ZrTiTa2Nb4Ge4 (Pmm2)

ZrTiTa2Nb4Ge4 was derived from TiTaV2Ge2 (P4mm) by making a 1 + 1 superlattice of Ti and Zr (100) planes, then replacing V by Nb.

Structure relaxed by r2SCAN in the program VASP. Also run on that structure: SOGGA (VASP). Relaxed separately: PBEsol (Quantum ESPRESSO) and the machine-learned potential MACE-MPA-0.

Computing times, on virtual CPUs of a shared Intel Xeon server
Method | k-points | One run
r2SCAN (VASP) | 8×4×4 | not given
r2SCAN (GPAW) | 8×4×4 | 6 min on 8 CPUs
PBEsol (Quantum ESPRESSO) | 8×4×4 | not given
SOGGA (VASP) | 8×4×4 | not given
MACE-MPA-0 | n/a | under 1 s on 1 CPU
One run is the wall time to compute the 12-atom cell from scratch, at fixed geometry with those k-points, plus any analysis of its bands, orbitals and charges, which differs between methods.

SOGGA is a GGA for solids, which keeps the gradient expansion to second order. The density of states is a broadened average over interpolated bands, and can be 20% or more from the value at the Fermi level itself.

The crystal is orthorhombic, Pmm2 (No. 25), with a = 3.945 Å, b = 7.194 Å, c = 7.343 Å. Its sites are Zr 1a (0, 0, 0.001); Ti 1b (0, 1/2, 0.999); Nb 2g (0, 0.252, 0.639), 1c (1/2, 0, 0.631), 1d (1/2, 1/2, 0.625); Ge 1a (0, 0, 0.367), 1b (0, 1/2, 0.355), 2h (1/2, 0.260, 0.909); Ta 2h (1/2, 0.250, 0.274).

Property | r2SCAN | PBEsol | MACE-MPA-0 | SOGGA
Formation energy (eV/atom) | −0.499 | −0.497 | −0.452 | n/a
Volume per atom (Å³) | 17.37 | 16.96 | 17.55 | n/a
Bulk modulus (GPa) | n/a | n/a | 163 | n/a
Density of states within 0.4 eV of E_F (states/eV per atom) | 0.46 | 0.51 | n/a | 0.51

It has no band gap in r2SCAN, and the states at the Fermi level are mainly Nb d and Ta d.

At 0 K, MACE-MPA-0 finds no imaginary vibration in a supercell of 24 atoms.